Relaxed structures: RbSbTe2

Films of RbSbTe2 with (11-20) faces were cut to different thicknesses. Each has the bulk's composition, and bare surfaces. Indices refer to the conventional cell of the ordered crystal (R3m). The in-plane lattice was held at the bulk's, and all atoms relaxed.

The (11-20) surface of RbSbTe2 (R3m), 4.4 Å film, relaxed in PBEsol:
8
Lattice="8.8936 -0.0008 0 -2.2179 7.367 0 0 0 15.2208" pbc="T T F"
Rb -1.097 3.669 6.229
Te 4.634 5.408 6.682
Te 0.508 6.859 6.73
Sb 3.695 2.463 6.819
Sb 2.586 6.147 8.402
Te 5.743 1.725 8.539
Te 1.617 3.176 8.491
Rb -2.206 7.352 8.991

The (11-20) surface of RbSbTe2 (R3m), 6.7 Å film, relaxed in PBEsol:
12
Lattice="8.8936 -0.0008 0 -2.2179 7.367 0 0 0 17.4416" pbc="T T F"
Rb -1.015 3.715 6.043
Te 4.656 5.241 6.429
Te 0.575 6.797 6.522
Sb 3.744 2.708 6.767
Te 5.648 1.734 8.721
Te 1.593 3.204 8.721
Sb 2.204 6.19 8.721
Rb -2.15 7.152 8.721
Sb 3.744 2.708 10.675
Te 0.575 6.797 10.919
Te 4.656 5.241 11.013
Rb -1.015 3.715 11.399

The (11-20) surface of RbSbTe2 (R3m), 8.9 Å film, relaxed in PBEsol:
16
Lattice="8.8936 -0.0008 0 -2.2179 7.367 0 0 0 19.6625" pbc="T T F"
Rb -1.061 3.73 6.179
Te 4.577 5.34 6.538
Te 0.579 6.844 6.571
Sb 3.668 2.506 6.829
Sb 2.561 6.149 8.438
Te 5.723 1.731 8.556
Te 1.666 3.187 8.684
Rb 6.658 7.311 8.661
Rb 7.767 3.628 11.001
Te 0.557 6.87 10.979
Te 4.614 5.415 11.107
Sb 3.67 2.466 11.224
Sb 2.559 6.189 12.833
Te 5.686 1.657 13.125
Te 1.688 3.16 13.092
Rb 0.048 0.046 13.483
